Relaxed structures: Sr2ZnSb2

In Sr2ZnSb2, one Zn atom in 6 was replaced by Al, Ga or In. All runs used one cell of 30 atoms, in which the atoms and the lattice relaxed.

Sr2ZnSb2 (Cmc21), relaxed in r2SCAN (our DFT code):
{"group": "Cmc2_1", "cell": {"a": 4.654, "b": 17.516, "c": 7.941}, "sites": [["Sb", "4a", 0, 0.1638, 0.2721], ["Sb", "4a", 0, 0.4342, 0.2106], ["Sr", "4a", 0, 0.0264, 0.9988], ["Sr", "4a", 0, 0.2073, 0.6782], ["Zn", "4a", 0, 0.4119, 0.8505]]}

Sr2ZnSb2 (started in Cmc21), relaxed in BEEF-vdW (VASP):
{"group": "Cc", "cell": {"a": 4.718, "b": 17.793, "c": 7.961, "beta": 90.01}, "sites": [["Sb", "4a", 0, 0.1653, 0.2335], ["Sb", "4a", 0.5, 0.0669, 0.7851], ["Sr", "4a", 0.5, 0.4753, 0.9988], ["Sr", "4a", 0.5, 0.2941, 0.3224], ["Zn", "4a", 0.0001, 0.4105, 0.6499]]}

Sr2ZnSb2 (Cmc21), relaxed in r2SCAN+D3(BJ)-ATM (our DFT code):
{"group": "Cmc2_1", "cell": {"a": 4.64, "b": 17.439, "c": 7.854}, "sites": [["Sb", "4a", 0, 0.1642, 0.2703], ["Sb", "4a", 0, 0.4339, 0.2112], ["Sr", "4a", 0, 0.0259, 0.9986], ["Sr", "4a", 0, 0.2072, 0.6806], ["Zn", "4a", 0, 0.4117, 0.8495]]}

Sr2ZnSb2 (started in Cmc21), relaxed in HSE06 (our DFT code):
{"group": "Cc", "cell": {"a": 4.659, "b": 17.505, "c": 7.956, "beta": 90.01}, "sites": [["Sb", "4a", 0, 0.4345, 0.211], ["Sb", "4a", 0.4999, 0.3357, 0.7724], ["Sr", "4a", 0, 0.0268, 0.9997], ["Sr", "4a", 0.5, 0.2931, 0.1772], ["Zn", "4a", 0, 0.4115, 0.85]]}

Al substituting for Zn in Sr2ZnSb2 (Cmc21), 1 in 6, relaxed in r2SCAN (our DFT code):
30
Lattice="-4.719 -0.0046 7.9089 -7.0792 -8.7068 0.0046 7.0791 -8.7067 0.0053" pbc="T T T"
Sr 2.384 -9.138 0.037
Sr -0.004 -0.427 0.038
Sr -2.38 -9.12 0.053
Zn 0.011 -7.202 1.22
Zn 4.721 -7.162 1.183
Zn -4.732 -7.118 1.184
Sb -0.003 -14.555 1.833
Sb -2.35 -5.864 1.776
Sb 2.354 -5.871 1.789
Sb -4.725 -9.866 2.337
Sb 0.009 -9.878 2.27
Sb 4.716 -9.872 2.284
Sr -2.364 -12.33 2.535
Sr -0.006 -3.627 2.529
Sr 2.369 -12.32 2.58
Sr 2.362 -8.269 3.982
Sr -7.149 -8.249 3.972
Sr -2.292 -8.242 3.961
Al -4.719 -10.29 5.136
Zn 0.031 -10.276 5.145
Zn -2.39 -1.575 5.145
Sb -2.363 -11.53 5.742
Sb -7.078 -11.526 5.762
Sb -4.717 -2.847 5.786
Sb -4.718 -7.614 6.194
Sb 0.011 -7.537 6.236
Sb -9.45 -7.542 6.254
Sr -4.721 -13.806 6.516
Sr -7.081 -5.095 6.46
Sr -2.357 -5.104 6.48

Al substituting for Zn in Sr2ZnSb2 (Cmc21), 1 in 6, relaxed in PBEsol (our DFT code):
30
Lattice="-4.679 -0.0073 7.7543 -7.0189 -8.5939 0.0077 7.019 -8.594 0.0083" pbc="T T T"
Sr 2.365 -9.007 0.042
Sr -0.006 -0.406 0.038
Sr -2.358 -8.989 0.054
Zn 0.01 -7.108 1.205
Zn 4.682 -7.077 1.187
Zn -4.691 -7.043 1.189
Sb -0.002 -14.362 1.814
Sb -2.333 -5.782 1.754
Sb 2.335 -5.787 1.765
Sb 0.009 -9.77 2.223
Sb 4.676 -9.762 2.24
Sb -4.685 -9.752 2.277
Sr -2.345 -12.179 2.464
Sr 2.35 -12.171 2.516
Sr -0.005 -3.588 2.454
Sr -7.081 -8.158 3.899
Sr -2.277 -8.152 3.886
Sr 2.34 -8.172 3.904
Al -4.679 -10.157 5.06
Zn 0.034 -10.127 5.059
Zn -2.373 -1.535 5.061
Sb -2.331 -11.396 5.645
Sb -7.029 -11.393 5.664
Sb -4.677 -2.819 5.688
Sb -4.677 -7.492 6.08
Sb -9.37 -7.434 6.128
Sb 0.01 -7.429 6.112
Sr -7.018 -5.026 6.314
Sr -2.339 -5.034 6.331
Sr -4.68 -13.621 6.373

Al substituting for Zn in Sr2ZnSb2 (Cmc21), 1 in 6, relaxed in BEEF-vdW (VASP):
30
Lattice="-4.7887 -0.0027 7.9185 -7.1848 -8.836 0.0019 7.1848 -8.836 0.0039" pbc="T T T"
Sr -2.414 -9.215 0.035
Sr 2.424 -9.239 0.014
Sr -0.008 -0.4 0.023
Zn 0.019 -7.294 1.235
Zn -4.804 -7.205 1.203
Zn 4.794 -7.241 1.187
Sb -2.382 -5.929 1.815
Sb 2.391 -5.935 1.829
Sb -0.003 -14.747 1.891
Sb 0.012 -10.05 2.23
Sb 4.785 -10.042 2.248
Sb -4.796 -10.036 2.316
Sr -2.403 -12.492 2.524
Sr -0.004 -3.663 2.524
Sr 2.409 -12.486 2.583
Sr -2.323 -8.403 3.947
Sr -7.261 -8.417 3.963
Sr 2.4 -8.429 3.969
Zn 0.024 -10.456 5.147
Al -4.789 -10.431 5.15
Zn -2.422 -1.625 5.175
Sb -7.156 -11.708 5.804
Sb -2.426 -11.715 5.777
Sb -4.789 -2.917 5.842
Sb -4.787 -7.708 6.159
Sb -9.594 -7.627 6.232
Sb 0.015 -7.618 6.204
Sr -4.791 -14.026 6.532
Sr -7.196 -5.191 6.456
Sr -2.384 -5.199 6.48

Al substituting for Zn in Sr2ZnSb2 (Cmc21), 1 in 6, relaxed in r2SCAN+D3(BJ)-ATM (our DFT code):
30
Lattice="-4.7058 -0.0049 7.8118 -7.0594 -8.6727 0.0049 7.0594 -8.6727 0.0057" pbc="T T T"
Sr 2.379 -9.093 0.039
Sr -0.004 -0.415 0.04
Sr -2.375 -9.075 0.054
Zn 0.011 -7.168 1.21
Zn -4.718 -7.087 1.183
Zn 4.708 -7.129 1.181
Sb -0.002 -14.49 1.83
Sb -2.344 -5.832 1.77
Sb 2.347 -5.839 1.78
Sb 0.009 -9.846 2.238
Sb -4.712 -9.834 2.302
Sb 4.703 -9.84 2.254
Sr -2.358 -12.279 2.48
Sr 2.363 -12.27 2.53
Sr -0.005 -3.61 2.471
Sr -7.127 -8.227 3.926
Sr -2.287 -8.22 3.914
Sr 2.355 -8.244 3.934
Al -4.706 -10.258 5.086
Zn 0.033 -10.239 5.091
Zn -2.385 -1.571 5.094
Sb -7.06 -11.49 5.707
Sb -2.354 -11.495 5.687
Sb -4.704 -2.845 5.736
Sb -4.705 -7.578 6.116
Sb -9.425 -7.508 6.173
Sb 0.012 -7.503 6.156
Sr -4.707 -13.753 6.415
Sr -7.062 -5.078 6.355
Sr -2.349 -5.086 6.374

Al substituting for Zn in Sr2ZnSb2 (Cmc21), 1 in 6, relaxed in HSE06 (our DFT code):
30
Lattice="-4.7198 -0.0015 7.9192 -7.081 -8.7136 0.0008 7.081 -8.7136 0.0024" pbc="T T T"
Sr 2.381 -9.154 0.029
Sr -2.375 -9.138 0.042
Sr -0.006 -0.437 0.029
Zn 0.011 -7.194 1.226
Zn 4.723 -7.16 1.192
Zn -4.732 -7.122 1.194
Sb -0.003 -14.562 1.827
Sb -2.353 -5.863 1.77
Sb 2.356 -5.868 1.785
Sb -4.725 -9.872 2.331
Sb 0.008 -9.881 2.273
Sb 4.718 -9.875 2.282
Sr -2.361 -12.338 2.537
Sr -0.007 -3.628 2.527
Sr 2.368 -12.327 2.586
Sr -7.143 -8.252 3.965
Sr 2.364 -8.268 3.975
Sr -2.3 -8.242 3.955
Al -4.719 -10.269 5.135
Zn 0.025 -10.271 5.158
Zn -2.385 -1.566 5.159
Sb -2.385 -11.543 5.742
Sb -7.057 -11.54 5.756
Sb -4.719 -2.861 5.794
Sb -4.718 -7.62 6.201
Sb 0.008 -7.548 6.24
Sb -9.449 -7.557 6.259
Sr -4.721 -13.829 6.528
Sr -7.086 -5.105 6.474
Sr -2.354 -5.112 6.495

Ga substituting for Zn in Sr2ZnSb2 (Cmc21), 1 in 6, relaxed in r2SCAN (our DFT code):
30
Lattice="-4.7105 0.0017 7.9142 -7.0656 -8.728 -0.0018 7.0665 -8.7288 -0.0015" pbc="T T T"
Sr -2.364 -9.158 0.03
Sr 2.375 -9.165 0.027
Sr -0.011 -0.43 0.019
Zn -4.716 -7.169 1.162
Zn 0.005 -7.196 1.209
Zn 4.712 -7.18 1.181
Sb 0.007 -14.603 1.801
Sb -2.363 -5.889 1.812
Sb 2.357 -5.869 1.808
Sb -4.715 -9.894 2.259
Sb 0.01 -9.882 2.272
Sb 4.707 -9.878 2.282
Sr -2.335 -12.363 2.522
Sr -0.024 -3.633 2.512
Sr 2.361 -12.351 2.568
Sr -7.081 -8.289 3.971
Sr -2.341 -8.302 3.976
Sr 2.357 -8.279 3.973
Ga -4.713 -10.301 5.149
Zn 0.04 -10.283 5.146
Zn -2.391 -1.553 5.148
Sb -7.12 -11.562 5.749
Sb -2.299 -11.562 5.745
Sb -4.71 -2.851 5.785
Sb -9.426 -7.557 6.234
Sb -4.709 -7.552 6.249
Sb 0.005 -7.553 6.232
Sr -4.709 -13.821 6.487
Sr -7.053 -5.122 6.504
Sr -2.368 -5.124 6.496

Ga substituting for Zn in Sr2ZnSb2 (Cmc21), 1 in 6, relaxed in PBEsol (our DFT code):
30
Lattice="-4.6739 0.0001 7.7578 -7.0108 -8.6074 -0.0001 7.0113 -8.6078 0.0001" pbc="T T T"
Sr -2.343 -9.017 0.034
Sr 2.355 -9.024 0.031
Sr -0.012 -0.409 0.023
Zn -4.68 -7.08 1.166
Zn 0.005 -7.103 1.204
Zn 4.675 -7.087 1.177
Sb 0.007 -14.396 1.779
Sb -2.344 -5.802 1.779
Sb 2.337 -5.783 1.777
Sb -4.678 -9.774 2.213
Sb 0.009 -9.765 2.226
Sb 4.67 -9.759 2.235
Sr -0.022 -3.594 2.436
Sr -2.32 -12.202 2.451
Sr 2.343 -12.19 2.501
Sr -7.028 -8.188 3.895
Sr -2.32 -8.197 3.897
Sr 2.338 -8.179 3.896
Ga -4.676 -10.15 5.067
Zn 0.037 -10.127 5.062
Zn -2.371 -1.519 5.064
Sb -7.056 -11.412 5.646
Sb -2.292 -11.411 5.642
Sb -4.673 -2.821 5.684
Sb -9.353 -7.441 6.11
Sb -4.672 -7.432 6.119
Sb 0.004 -7.434 6.105
Sr -4.672 -13.628 6.342
Sr -7.002 -5.043 6.348
Sr -2.347 -5.045 6.343

Ga substituting for Zn in Sr2ZnSb2 (Cmc21), 1 in 6, relaxed in BEEF-vdW (VASP):
30
Lattice="-4.7794 -0.0005 7.9273 -7.1692 -8.8676 0.0005 7.1699 -8.8682 0.001" pbc="T T T"
Sr -2.4 -9.268 0.014
Sr 2.414 -9.28 0.008
Sr -0.012 -0.4 0.002
Zn -4.782 -7.261 1.177
Zn 0.013 -7.302 1.226
Zn 4.781 -7.267 1.187
Sb 0.008 -14.81 1.856
Sb -2.393 -5.961 1.861
Sb 2.39 -5.937 1.858
Sb -4.786 -10.072 2.233
Sb 0.011 -10.064 2.241
Sb 4.774 -10.057 2.254
Sr -2.373 -12.538 2.523
Sr -0.025 -3.668 2.512
Sr 2.398 -12.529 2.577
Sr -7.191 -8.457 3.962
Sr -2.372 -8.47 3.965
Sr 2.392 -8.445 3.963
Ga -4.782 -10.49 5.175
Zn 0.042 -10.467 5.163
Zn -2.429 -1.604 5.171
Sb -7.231 -11.773 5.806
Sb -2.328 -11.773 5.796
Sb -4.781 -2.924 5.843
Sb -9.567 -7.655 6.215
Sb -4.779 -7.657 6.225
Sb 0.006 -7.649 6.21
Sr -4.778 -14.064 6.504
Sr -7.159 -5.232 6.515
Sr -2.404 -5.235 6.507

Ga substituting for Zn in Sr2ZnSb2 (Cmc21), 1 in 6, relaxed in r2SCAN+D3(BJ)-ATM (our DFT code):
30
Lattice="-4.6988 0.0018 7.8151 -7.0482 -8.6927 -0.002 7.0491 -8.6934 -0.0016" pbc="T T T"
Sr -2.358 -9.109 0.032
Sr 2.369 -9.118 0.027
Sr -0.011 -0.416 0.023
Zn 0.006 -7.164 1.205
Zn -4.705 -7.135 1.161
Zn 4.7 -7.146 1.175
Sb 0.007 -14.535 1.796
Sb -2.356 -5.858 1.803
Sb 2.35 -5.837 1.798
Sb -4.703 -9.86 2.231
Sb 0.01 -9.85 2.239
Sb 4.694 -9.844 2.25
Sr -2.331 -12.311 2.465
Sr 2.356 -12.299 2.515
Sr -0.024 -3.616 2.453
Sr -7.066 -8.265 3.923
Sr -2.332 -8.279 3.927
Sr 2.351 -8.255 3.924
Ga -4.701 -10.264 5.1
Zn 0.041 -10.246 5.091
Zn -2.386 -1.552 5.094
Sb -7.101 -11.523 5.693
Sb -2.295 -11.523 5.687
Sb -4.697 -2.848 5.733
Sb 0.006 -7.516 6.149
Sb -9.403 -7.521 6.153
Sb -4.698 -7.517 6.162
Sr -4.697 -13.766 6.382
Sr -7.038 -5.103 6.394
Sr -2.36 -5.106 6.386

Ga substituting for Zn in Sr2ZnSb2 (Cmc21), 1 in 6, relaxed in HSE06 (our DFT code):
30
Lattice="-4.7141 0.0015 7.9269 -7.0711 -8.7295 -0.0017 7.0723 -8.7305 -0.001" pbc="T T T"
Sr -2.363 -9.166 0.026
Sr 2.376 -9.178 0.022
Sr -0.011 -0.439 0.015
Zn -4.72 -7.165 1.172
Zn 0.008 -7.194 1.225
Zn 4.714 -7.179 1.194
Sb 0.007 -14.599 1.803
Sb -2.362 -5.881 1.802
Sb 2.358 -5.864 1.806
Sb -4.718 -9.895 2.261
Sb 0.009 -9.882 2.278
Sb 4.71 -9.879 2.286
Sr -2.336 -12.36 2.528
Sr -0.025 -3.628 2.521
Sr 2.363 -12.348 2.584
Sr -7.088 -8.284 3.971
Sr -2.341 -8.29 3.973
Sr 2.36 -8.275 3.975
Ga -4.714 -10.29 5.148
Zn 0.032 -10.285 5.168
Zn -2.388 -1.558 5.171
Sb -2.326 -11.568 5.743
Sb -7.099 -11.565 5.754
Sb -4.717 -2.861 5.797
Sb -9.432 -7.565 6.244
Sb 0.003 -7.56 6.243
Sb -4.711 -7.568 6.25
Sr -4.712 -13.84 6.505
Sr -7.062 -5.128 6.51
Sr -2.368 -5.127 6.511

In substituting for Zn in Sr2ZnSb2 (Cmc21), 1 in 6, relaxed in r2SCAN (our DFT code):
30
Lattice="-4.7426 -0.0272 7.9019 -7.1144 -8.7593 0.0296 7.1137 -8.7587 0.0297" pbc="T T T"
Sr -0.018 -0.418 0.01
Sr -2.387 -9.169 0.057
Sr 2.404 -9.189 0.055
Zn -4.752 -7.172 1.171
Zn 0.012 -7.227 1.25
Zn 4.74 -7.195 1.204
Sb 0.003 -14.65 1.849
Sb -2.373 -5.916 1.838
Sb 2.367 -5.894 1.86
Sb -4.753 -9.921 2.249
Sb 0.013 -9.922 2.282
Sb 4.738 -9.914 2.306
Sr -2.351 -12.401 2.55
Sr -0.034 -3.642 2.54
Sr 2.382 -12.393 2.579
Sr -7.159 -8.305 3.975
Sr -2.325 -8.329 3.982
Sr 2.37 -8.33 3.996
Zn -2.43 -1.566 5.143
In -4.748 -10.44 5.209
Zn 0.065 -10.333 5.167
Sb -7.285 -11.678 5.834
Sb -2.204 -11.679 5.809
Sb -4.739 -2.876 5.769
Sb -9.492 -7.6 6.249
Sb -4.739 -7.595 6.267
Sb 0.001 -7.594 6.251
Sr -4.743 -13.904 6.516
Sr -7.062 -5.179 6.519
Sr -2.423 -5.184 6.532

In substituting for Zn in Sr2ZnSb2 (Cmc21), 1 in 6, relaxed in PBEsol (our DFT code):
30
Lattice="-4.7032 -0.0316 7.7385 -7.0556 -8.6452 0.0341 7.0545 -8.6443 0.0342" pbc="T T T"
Sr -0.021 -0.396 0.01
Sr 2.381 -9.051 0.062
Sr -2.361 -9.03 0.062
Zn -4.713 -7.09 1.18
Zn 0.012 -7.132 1.248
Zn 4.7 -7.108 1.207
Sb 0.002 -14.456 1.834
Sb -2.353 -5.833 1.813
Sb 2.348 -5.812 1.84
Sb -4.714 -9.812 2.189
Sb 0.012 -9.812 2.234
Sb 4.699 -9.804 2.258
Sr -2.334 -12.245 2.475
Sr 2.362 -12.241 2.503
Sr -0.031 -3.603 2.464
Sr -7.096 -8.217 3.898
Sr -2.31 -8.237 3.903
Sr 2.35 -8.242 3.92
In -4.708 -10.3 5.123
Zn 0.058 -10.185 5.078
Zn -2.404 -1.535 5.053
Sb -7.214 -11.544 5.739
Sb -2.195 -11.544 5.712
Sb -4.701 -2.851 5.66
Sb -9.411 -7.492 6.12
Sb -4.698 -7.477 6.138
Sb -0.002 -7.483 6.12
Sr -4.703 -13.727 6.367
Sr -7.003 -5.109 6.36
Sr -2.404 -5.112 6.379

In substituting for Zn in Sr2ZnSb2 (Cmc21), 1 in 6, relaxed in BEEF-vdW (VASP):
30
Lattice="-4.8108 -0.0294 7.9158 -7.2172 -8.9007 0.0314 7.2163 -8.9 0.0318" pbc="T T T"
Sr -2.423 -9.283 0.041
Sr 2.444 -9.305 0.037
Zn -4.815 -7.272 1.194
Zn 4.81 -7.285 1.213
Zn 0.019 -7.335 1.265
Sb 0.006 -14.861 1.901
Sb -2.402 -5.991 1.887
Sb 2.401 -5.965 1.911
Sb -4.824 -10.108 2.223
Sb 0.014 -10.106 2.248
Sb 4.807 -10.095 2.277
Sr -2.386 -12.58 2.548
Sr -0.037 -3.681 2.543
Sr 2.42 -12.574 2.583
Sr -7.265 -8.472 3.964
Sr -2.359 -8.5 3.972
Sr 2.404 -8.497 3.985
In -4.821 -10.632 5.239
Zn 0.065 -10.513 5.187
Zn -2.468 -1.603 5.163
Sb -4.809 -2.948 5.821
Sb -7.396 -11.891 5.895
Sb -2.235 -11.891 5.863
Sb -9.63 -7.698 6.231
Sb -4.807 -7.702 6.242
Sb 0.002 -7.69 6.228
Sr -4.812 -14.152 6.531
Sr -7.167 -5.29 6.531
Sr -2.459 -5.296 6.545
Sr -4.83 -0.42 7.907

In substituting for Zn in Sr2ZnSb2 (Cmc21), 1 in 6, relaxed in r2SCAN+D3(BJ)-ATM (our DFT code):
30
Lattice="-4.73 -0.0276 7.8009 -7.0956 -8.725 0.0297 7.0948 -8.7244 0.0299" pbc="T T T"
Sr -0.019 -0.406 0.012
Sr -2.38 -9.121 0.059
Sr 2.398 -9.141 0.057
Zn 0.012 -7.192 1.243
Zn 4.728 -7.161 1.199
Zn -4.74 -7.139 1.171
Sb 0.003 -14.584 1.848
Sb -2.366 -5.884 1.831
Sb 2.361 -5.862 1.852
Sb -4.741 -9.889 2.216
Sb 0.013 -9.891 2.248
Sb 4.726 -9.882 2.273
Sr -2.348 -12.348 2.491
Sr 2.377 -12.341 2.52
Sr -0.032 -3.625 2.483
Sr -7.14 -8.285 3.927
Sr -2.32 -8.308 3.933
Sr 2.364 -8.308 3.947
Zn 0.064 -10.297 5.108
Zn -2.423 -1.566 5.088
In -4.736 -10.407 5.157
Sb -4.727 -2.874 5.711
Sb -7.263 -11.642 5.78
Sb -2.2 -11.642 5.753
Sb -9.467 -7.565 6.166
Sb -4.726 -7.562 6.181
Sb 0.001 -7.558 6.166
Sr -4.73 -13.852 6.413
Sr -7.043 -5.161 6.408
Sr -2.417 -5.166 6.421

In substituting for Zn in Sr2ZnSb2 (Cmc21), 1 in 6, relaxed in HSE06 (our DFT code):
30
Lattice="-4.7414 -0.0256 7.9103 -7.1139 -8.7664 0.027 7.1127 -8.7654 0.0285" pbc="T T T"
Sr -2.38 -9.182 0.048
Sr 2.4 -9.203 0.05
Sr -0.02 -0.427 0.004
Zn -4.751 -7.171 1.182
Zn 4.738 -7.193 1.216
Zn 0.013 -7.218 1.261
Sb 0.002 -14.657 1.843
Sb -2.374 -5.911 1.824
Sb 2.37 -5.893 1.862
Sb -4.751 -9.936 2.246
Sb 0.009 -9.927 2.285
Sb 4.74 -9.924 2.307
Sr -0.034 -3.643 2.544
Sr -2.348 -12.406 2.552
Sr 2.379 -12.398 2.586
Sr -7.156 -8.302 3.966
Sr -2.328 -8.315 3.972
Sr 2.371 -8.336 3.992
In -4.745 -10.42 5.197
Zn 0.049 -10.334 5.179
Zn -2.416 -1.568 5.158
Sb -7.242 -11.699 5.839
Sb -2.242 -11.7 5.814
Sb -4.742 -2.89 5.775
Sb -9.486 -7.62 6.252
Sb -4.736 -7.602 6.269
Sb -0.004 -7.611 6.254
Sr -4.742 -13.938 6.525
Sr -7.067 -5.182 6.525
Sr -2.418 -5.183 6.552
